Relaxed structures: KTaS5

One point defect at a time was put into KTaS5: S vacancy (site 5 of 10); K vacancy (9-fold site); S interstitial. The perfect cell has 56 atoms. Its lattice was held, and the atoms relaxed.

KTaS5 (P21/c), relaxed in r2SCAN:
{"group": "P2_1/c", "cell": {"a": 15.395, "b": 6.466, "c": 15.611, "beta": 120.45}, "sites": [["K", "4e", 0.1503, 0.6374, 0.5827], ["K", "4e", 0.3506, 0.1389, 0.9359], ["S", "4e", 0.0404, 0.1341, 0.8778], ["S", "4e", 0.0548, 0.0829, 0.6085], ["S", "4e", 0.1115, 0.2472, 0.2378], ["S", "4e", 0.1245, 0.6461, 0.8742], ["S", "4e", 0.203, 0.7386, 0.3086], ["S", "4e", 0.2954, 0.2181, 0.6087], ["S", "4e", 0.3766, 0.1608, 0.2519], ["S", "4e", 0.3887, 0.7321, 0.6268], ["S", "4e", 0.4424, 0.5955, 0.0522], ["S", "4e", 0.4602, 0.6494, 0.3376], ["Ta", "4e", 0.0351, 0.5817, 0.2435], ["Ta", "4e", 0.4638, 0.0673, 0.7083]]}

KTaS5 (P21/c), relaxed in PBEsol:
{"group": "P2_1/c", "cell": {"a": 15.105, "b": 6.387, "c": 15.385, "beta": 120.15}, "sites": [["K", "4e", 0.1507, 0.6401, 0.5825], ["K", "4e", 0.3484, 0.1388, 0.9365], ["S", "4e", 0.0426, 0.1319, 0.8797], ["S", "4e", 0.0517, 0.0821, 0.6047], ["S", "4e", 0.1112, 0.244, 0.2362], ["S", "4e", 0.1246, 0.6422, 0.8745], ["S", "4e", 0.2053, 0.7424, 0.3072], ["S", "4e", 0.2931, 0.2204, 0.6078], ["S", "4e", 0.3764, 0.1576, 0.2537], ["S", "4e", 0.3891, 0.7291, 0.627], ["S", "4e", 0.4458, 0.5943, 0.0523], ["S", "4e", 0.4582, 0.6474, 0.3382], ["Ta", "4e", 0.0354, 0.5837, 0.2431], ["Ta", "4e", 0.4637, 0.0691, 0.7082]]}

A neutral S vacancy (site 5 of 10) in KTaS5 (P21/c), 56-atom cell, relaxed in r2SCAN:
55
Lattice="0 6.4658 0 7.4487 0 13.4733 15.3994 0 0.0388" pbc="T T T"
K 1.733 0.856 0.925
K 9.584 2.143 1.269
S 11.434 4.767 1.39
S 13.144 1.852 1.484
S 7.789 5.847 1.504
S 6.234 2.269 1.666
S 4.893 5.428 1.659
S 14.722 5.505 2.119
S 3.136 4.644 2.46
Ta 13.145 3.806 2.836
S 7.584 4.73 3.226
Ta 6.379 0.434 3.3
S 11.505 5.663 3.275
S 15.358 2.343 3.41
Ta 5.174 3.669 3.42
S 3.964 1.503 3.474
Ta 13.666 0.627 3.804
S 8.407 1.399 4.292
S 12.101 2.44 4.522
S 14.155 4.946 4.991
S 6.644 2.193 5.069
S 5.344 5.499 5.066
S 3.736 2.613 5.201
S 15.418 1.566 5.321
K 17.544 5.584 5.59
K 9.693 4.222 5.832
S 12.707 6.068 5.919
S 10.199 0.55 7.545
K 13.207 2.343 7.693
K 5.361 0.911 7.864
S 7.486 4.941 8.145
S 19.147 3.871 8.207
S 17.549 0.992 8.393
S 16.24 4.297 8.418
S 8.718 1.641 8.474
S 10.761 4.109 9.027
S 14.501 5.08 9.259
Ta 9.209 5.941 9.596
S 18.963 4.992 9.932
Ta 17.758 2.827 10.03
S 7.488 4.183 10.079
S 11.322 0.945 10.215
Ta 16.555 6.051 10.182
S 15.35 1.754 10.28
Ta 9.602 2.709 10.717
S 19.813 1.869 10.963
S 8.06 0.874 11.294
S 18.074 1.068 11.788
S 16.771 4.223 11.822
S 10.05 4.862 11.873
S 15.172 0.63 12.004
S 11.348 1.715 12.147
K 13.578 4.087 12.341
K 21.018 5.653 12.564
S 8.561 3.731 12.75

A neutral S vacancy (site 5 of 10) in KTaS5 (P21/c), 56-atom cell, relaxed in PBEsol:
55
Lattice="0 6.3873 0 7.3249 0 13.2098 15.212 0 0.0002" pbc="T T T"
K 1.692 0.881 0.913
K 9.477 2.112 1.249
S 11.263 4.727 1.307
S 12.971 1.801 1.416
S 7.664 5.781 1.408
S 6.143 2.254 1.583
S 4.838 5.384 1.591
S 14.551 5.447 2.051
S 3.066 4.605 2.395
Ta 12.968 3.766 2.753
S 7.481 4.652 3.139
Ta 6.297 0.44 3.22
S 11.346 5.608 3.213
S 15.153 2.342 3.321
Ta 5.103 3.636 3.344
S 3.914 1.465 3.402
Ta 13.479 0.623 3.716
S 8.322 1.396 4.203
S 11.916 2.412 4.435
S 13.954 4.858 4.894
S 6.544 2.187 4.981
S 5.282 5.444 4.993
S 3.707 2.587 5.139
S 15.219 1.557 5.237
K 17.313 5.515 5.409
K 9.551 4.174 5.7
S 12.489 5.996 5.798
S 10.098 0.545 7.364
K 13.035 2.305 7.53
K 5.287 0.902 7.733
S 7.364 4.862 7.935
S 18.865 3.817 7.96
S 17.301 0.967 8.16
S 16.032 4.225 8.201
S 8.6 1.647 8.279
S 10.637 4.052 8.821
S 14.279 5.004 9.046
Ta 9.078 5.863 9.384
S 18.707 4.95 9.694
Ta 17.522 2.78 9.799
S 7.375 4.113 9.885
S 11.17 0.915 9.986
Ta 16.333 5.966 9.957
S 15.149 1.752 10.063
Ta 9.47 2.671 10.498
S 19.577 1.829 10.716
S 7.916 0.859 11.066
S 17.825 1.034 11.549
S 16.559 4.158 11.6
S 9.91 4.831 11.633
S 14.997 0.616 11.797
S 11.197 1.673 11.935
K 13.375 4.043 12.051
K 20.728 5.561 12.281
S 8.407 3.698 12.501

A neutral K vacancy (9-fold site) in KTaS5 (P21/c), 56-atom cell, relaxed in r2SCAN:
55
Lattice="0 6.4658 0 7.4487 0 13.4733 15.3994 0 0.0388" pbc="T T T"
S 14.128 2.714 0.767
K 1.794 0.901 0.934
K 9.333 2.32 1.172
S 11.434 4.784 1.456
S 7.731 5.814 1.453
S 6.115 2.219 1.622
S 12.68 1.61 1.736
S 4.806 5.389 1.656
S 14.725 5.612 2.235
S 3.081 4.596 2.507
Ta 13.198 3.774 2.847
S 7.542 4.68 3.167
Ta 6.326 0.383 3.278
S 15.323 2.301 3.422
Ta 5.136 3.618 3.418
S 11.49 5.531 3.394
S 3.911 1.443 3.532
Ta 13.615 0.541 3.965
S 8.366 1.36 4.201
S 12.081 2.379 4.572
S 6.616 2.125 5.044
S 14.137 4.846 5.076
S 5.365 5.434 5.056
S 3.751 2.593 5.232
S 15.382 1.547 5.356
K 17.639 5.646 5.69
K 9.551 4.153 5.856
S 12.679 5.944 6.04
S 10.112 0.568 7.495
K 13.169 2.374 7.661
S 7.387 5.02 8.234
S 19.156 3.786 8.282
S 17.554 0.951 8.44
S 16.257 4.258 8.436
S 8.666 1.672 8.465
S 10.72 4.13 8.936
S 14.51 5.059 9.247
Ta 9.181 5.973 9.573
S 18.958 4.971 9.938
S 11.336 0.97 10.118
Ta 17.749 2.787 10.075
S 7.497 4.193 10.123
Ta 16.542 6.03 10.198
S 15.33 1.733 10.289
Ta 9.636 2.734 10.676
S 19.766 1.818 11.008
S 8.118 0.9 11.322
S 18.045 1.019 11.848
S 10.158 4.903 11.788
S 16.746 4.194 11.852
S 15.116 0.605 12.003
S 11.418 1.724 12.051
K 13.527 4.138 12.318
K 21.063 5.589 12.574
S 8.734 3.788 12.774

A neutral K vacancy (9-fold site) in KTaS5 (P21/c), 56-atom cell, relaxed in PBEsol:
55
Lattice="0 6.3873 0 7.3249 0 13.2098 15.212 0 0.0002" pbc="T T T"
S 14.002 2.691 0.71
K 1.772 0.912 0.926
K 9.234 2.286 1.158
S 11.28 4.756 1.356
S 7.61 5.751 1.36
S 6.03 2.206 1.541
S 4.758 5.346 1.589
S 12.533 1.575 1.66
S 14.568 5.563 2.162
S 3.017 4.558 2.44
Ta 13.029 3.748 2.756
S 7.44 4.605 3.085
Ta 6.248 0.393 3.198
S 15.13 2.304 3.322
Ta 5.07 3.588 3.343
S 11.336 5.495 3.31
S 3.869 1.408 3.464
Ta 13.436 0.553 3.871
S 8.284 1.359 4.119
S 11.892 2.369 4.46
S 6.516 2.121 4.962
S 13.937 4.772 4.968
S 5.305 5.384 4.986
S 3.736 2.566 5.177
S 15.189 1.557 5.271
K 17.39 5.563 5.494
K 9.423 4.123 5.723
S 12.457 5.881 5.911
S 10.022 0.553 7.331
K 12.99 2.325 7.504
S 18.864 3.739 8.026
S 7.273 4.93 8.018
S 17.294 0.931 8.201
S 16.047 4.187 8.217
S 8.55 1.664 8.28
S 10.6 4.062 8.759
S 14.284 4.984 9.03
Ta 9.048 5.881 9.374
S 18.696 4.933 9.695
Ta 17.507 2.741 9.841
S 11.174 0.927 9.911
S 7.375 4.11 9.921
Ta 16.314 5.944 9.974
S 15.124 1.73 10.075
Ta 9.489 2.683 10.475
S 19.528 1.772 10.746
S 7.961 0.87 11.102
S 17.796 0.986 11.602
S 16.529 4.13 11.629
S 9.987 4.859 11.574
S 14.935 0.588 11.799
S 11.256 1.676 11.859
K 13.318 4.09 12.021
K 20.77 5.497 12.283
S 8.54 3.732 12.538

A neutral S interstitial in KTaS5 (P21/c), 56-atom cell, relaxed in r2SCAN:
57
Lattice="0 6.4658 0 7.4487 0 13.4733 15.3994 0 0.0388" pbc="T T T"
S 14.027 2.64 0.659
K 9.317 2.288 0.947
K 1.819 0.764 1.067
S 7.712 5.786 1.267
S 6.12 2.196 1.507
S 11.374 4.719 1.462
S 4.828 5.352 1.595
S 12.623 1.536 1.699
S 14.687 5.54 2.093
S 3.127 4.569 2.51
Ta 13.199 3.694 2.777
S 7.601 4.66 2.991
Ta 6.392 0.361 3.136
S 15.339 2.225 3.285
Ta 5.208 3.592 3.334
S 11.529 5.46 3.397
S 4 1.425 3.471
Ta 13.662 0.461 3.886
S 8.474 1.353 3.946
S 12.156 2.304 4.561
S 6.776 2.128 4.866
S 14.28 4.766 4.921
S 5.489 5.424 4.978
S 15.457 1.497 5.227
S 3.873 2.547 5.198
K 17.601 5.513 5.545
K 9.575 4.293 5.649
S 12.848 5.793 5.983
S 9.063 1.552 7.133
K 13.082 2.215 7.647
S 10.383 0.047 7.666
K 5.361 0.79 7.73
S 19.151 3.804 8.113
S 17.546 0.911 8.275
S 16.233 4.218 8.302
S 7.414 4.8 8.479
S 8.246 1.562 9.066
S 14.493 4.988 9.147
S 10.694 3.967 9.209
S 18.948 4.913 9.841
Ta 9.201 5.833 9.843
Ta 17.744 2.748 9.911
S 15.334 1.679 10.133
Ta 16.538 5.975 10.059
S 11.288 0.87 10.338
S 7.472 4.198 10.471
S 19.79 1.768 10.831
Ta 9.595 2.66 10.97
S 8.122 0.798 11.595
S 18.049 0.986 11.669
S 16.744 4.146 11.704
S 15.132 0.567 11.86
S 10.157 4.804 12.073
K 13.506 4.078 12.18
S 11.424 1.624 12.281
K 20.876 5.632 12.631
S 8.718 3.697 13.055

A neutral S interstitial in KTaS5 (P21/c), 56-atom cell, relaxed in PBEsol:
57
Lattice="0 6.3873 0 7.3249 0 13.2098 15.212 0 0.0002" pbc="T T T"
S 13.926 2.62 0.593
K 9.224 2.258 0.93
K 1.804 0.782 1.066
S 7.599 5.726 1.177
S 6.038 2.18 1.428
S 11.229 4.688 1.351
S 4.79 5.308 1.526
S 12.496 1.499 1.609
S 14.539 5.49 2.014
S 3.074 4.524 2.438
Ta 13.039 3.666 2.676
S 7.512 4.581 2.907
Ta 6.325 0.368 3.063
S 15.153 2.229 3.193
Ta 5.15 3.56 3.26
S 11.381 5.419 3.305
S 3.966 1.389 3.406
Ta 13.487 0.473 3.787
S 8.405 1.355 3.862
S 11.967 2.295 4.434
S 6.694 2.124 4.788
S 14.084 4.693 4.81
S 5.438 5.371 4.905
S 15.258 1.507 5.15
S 3.862 2.526 5.14
K 17.361 5.446 5.362
K 9.432 4.27 5.53
S 12.621 5.722 5.85
S 8.93 1.537 6.94
S 10.256 0.046 7.524
K 12.899 2.186 7.467
K 5.264 0.767 7.611
S 18.862 3.751 7.871
S 17.29 0.888 8.042
S 16.018 4.144 8.078
S 7.275 4.702 8.295
S 8.106 1.539 8.883
S 14.26 4.912 8.917
S 10.553 3.902 9.004
S 18.679 4.873 9.61
Ta 9.051 5.744 9.65
Ta 17.494 2.702 9.682
Ta 16.299 5.89 9.829
S 15.116 1.678 9.907
S 11.124 0.836 10.125
S 7.349 4.105 10.303
S 19.535 1.734 10.599
Ta 9.453 2.616 10.763
S 7.966 0.778 11.38
S 17.777 0.952 11.431
S 16.509 4.083 11.476
S 14.934 0.551 11.643
K 13.294 4.023 11.886
S 10 4.766 11.854
S 11.269 1.583 12.086
K 20.594 5.546 12.336
S 8.546 3.646 12.831
